Relaxed structures: ZnSe

Biaxial strain was applied to ZnSe in the (10-10) plane. Positive strain is tensile. The atoms and the rest of the lattice relaxed, so that the only stress is the imposed one.

ZnSe (P63mc), -1.5% biaxial strain in the (10-10) plane, relaxed in r2SCAN (our DFT code):
{"group": "Cmc2_1", "cell": {"a": 3.939, "b": 7.013, "c": 6.473}, "sites": [["Se", "4a", 0, 0.3374, 0.6193], ["Zn", "4a", 0, 0.3327, 0.9957]]}

ZnSe (P63mc), -1.5% biaxial strain in the (10-10) plane, relaxed in PBEsol (VASP):
{"group": "Cmc2_1", "cell": {"a": 3.92, "b": 6.983, "c": 6.44}, "sites": [["Se", "4a", 0, 0.3376, 0.6193], ["Zn", "4a", 0, 0.3326, 0.9957]]}

ZnSe (P63mc), -1.5% biaxial strain in the (10-10) plane, relaxed in PBEsol+D3(BJ) (our DFT code):
{"group": "Cmc2_1", "cell": {"a": 3.875, "b": 6.906, "c": 6.372}, "sites": [["Se", "4a", 0, 0.3382, 0.6193], ["Zn", "4a", 0, 0.3323, 0.9957]]}

ZnSe (P63mc), -1.5% biaxial strain in the (10-10) plane, relaxed in r2SCAN+D4 (our DFT code):
{"group": "Cmc2_1", "cell": {"a": 3.924, "b": 6.988, "c": 6.449}, "sites": [["Se", "4a", 0, 0.3375, 0.6193], ["Zn", "4a", 0, 0.3327, 0.9957]]}

ZnSe (P63mc), -1.5% biaxial strain in the (10-10) plane, relaxed in WC (SIESTA):
{"group": "Cmc2_1", "cell": {"a": 3.957, "b": 7.062, "c": 6.477}, "sites": [["Se", "4a", 0, 0.3385, 0.6186], ["Zn", "4a", 0, 0.332, 0.9964]]}

ZnSe (P63mc), -3% biaxial strain in the (10-10) plane, relaxed in r2SCAN (our DFT code):
{"group": "Cmc2_1", "cell": {"a": 3.879, "b": 7.105, "c": 6.374}, "sites": [["Se", "4a", 0, 0.3417, 0.618], ["Zn", "4a", 0, 0.3318, 0.997]]}

ZnSe (P63mc), -3% biaxial strain in the (10-10) plane, relaxed in PBEsol (VASP):
{"group": "Cmc2_1", "cell": {"a": 3.86, "b": 7.078, "c": 6.342}, "sites": [["Se", "4a", 0, 0.3428, 0.6179], ["Zn", "4a", 0, 0.3309, 0.9971]]}

ZnSe (P63mc), -3% biaxial strain in the (10-10) plane, relaxed in PBEsol+D3(BJ) (our DFT code):
{"group": "Cmc2_1", "cell": {"a": 3.816, "b": 7.005, "c": 6.275}, "sites": [["Se", "4a", 0, 0.3434, 0.6177], ["Zn", "4a", 0, 0.3309, 0.9973]]}

ZnSe (P63mc), -3% biaxial strain in the (10-10) plane, relaxed in r2SCAN+D4 (our DFT code):
{"group": "Cmc2_1", "cell": {"a": 3.864, "b": 7.081, "c": 6.351}, "sites": [["Se", "4a", 0, 0.342, 0.6179], ["Zn", "4a", 0, 0.3318, 0.9971]]}

ZnSe (P63mc), -3% biaxial strain in the (10-10) plane, relaxed in WC (SIESTA):
{"group": "Cmc2_1", "cell": {"a": 3.897, "b": 7.174, "c": 6.378}, "sites": [["Se", "4a", 0, 0.3446, 0.6169], ["Zn", "4a", 0, 0.3298, 0.9981]]}

ZnSe (P63mc), -4.5% biaxial strain in the (10-10) plane, relaxed in r2SCAN (our DFT code):
{"group": "Cmc2_1", "cell": {"a": 3.819, "b": 7.203, "c": 6.276}, "sites": [["Se", "4a", 0, 0.3463, 0.6165], ["Zn", "4a", 0, 0.3308, 0.9985]]}

ZnSe (P63mc), -4.5% biaxial strain in the (10-10) plane, relaxed in PBEsol (VASP):
{"group": "Cmc2_1", "cell": {"a": 3.801, "b": 7.179, "c": 6.244}, "sites": [["Se", "4a", 0, 0.3478, 0.6163], ["Zn", "4a", 0, 0.3295, 0.9987]]}

ZnSe (P63mc), -4.5% biaxial strain in the (10-10) plane, relaxed in PBEsol+D3(BJ) (our DFT code):
{"group": "Cmc2_1", "cell": {"a": 3.757, "b": 7.109, "c": 6.178}, "sites": [["Se", "4a", 0, 0.349, 0.6161], ["Zn", "4a", 0, 0.3291, 0.9989]]}

ZnSe (P63mc), -4.5% biaxial strain in the (10-10) plane, relaxed in r2SCAN+D4 (our DFT code):
{"group": "Cmc2_1", "cell": {"a": 3.804, "b": 7.18, "c": 6.253}, "sites": [["Se", "4a", 0, 0.3467, 0.6164], ["Zn", "4a", 0, 0.3307, 0.9986]]}

ZnSe (P63mc), -4.5% biaxial strain in the (10-10) plane, relaxed in WC (SIESTA):
{"group": "Cmc2_1", "cell": {"a": 3.837, "b": 7.285, "c": 6.279}, "sites": [["Se", "4a", 0, 0.3505, 0.6153], ["Zn", "4a", 0, 0.3275, 0.9997]]}

ZnSe (P63mc), -4.5% biaxial strain in the (10-10) plane, other dimensions held, relaxed in r2SCAN (our DFT code):
{"group": "Cmc2_1", "cell": {"a": 3.819, "b": 6.927, "c": 6.276}, "sites": [["Se", "4a", 0, 0.3416, 0.6183], ["Zn", "4a", 0, 0.3314, 0.9967]]}

ZnSe (P63mc), -4.5% biaxial strain in the (10-10) plane, other dimensions held, relaxed in PBEsol (VASP):
{"group": "Cmc2_1", "cell": {"a": 3.801, "b": 6.893, "c": 6.244}, "sites": [["Se", "4a", 0, 0.3428, 0.6182], ["Zn", "4a", 0, 0.3301, 0.9968]]}

ZnSe (P63mc), -4.5% biaxial strain in the (10-10) plane, other dimensions held, relaxed in PBEsol+D3(BJ) (our DFT code):
{"group": "Cmc2_1", "cell": {"a": 3.757, "b": 6.813, "c": 6.178}, "sites": [["Se", "4a", 0, 0.3446, 0.6183], ["Zn", "4a", 0, 0.3285, 0.9967]]}

ZnSe (P63mc), -4.5% biaxial strain in the (10-10) plane, other dimensions held, relaxed in r2SCAN+D4 (our DFT code):
{"group": "Cmc2_1", "cell": {"a": 3.804, "b": 6.9, "c": 6.253}, "sites": [["Se", "4a", 0, 0.3419, 0.6183], ["Zn", "4a", 0, 0.3311, 0.9967]]}

ZnSe (P63mc), -4.5% biaxial strain in the (10-10) plane, other dimensions held, relaxed in WC (SIESTA):
{"group": "Cmc2_1", "cell": {"a": 3.837, "b": 6.959, "c": 6.279}, "sites": [["Se", "4a", 0, 0.3447, 0.6177], ["Zn", "4a", 0, 0.3282, 0.9973]]}
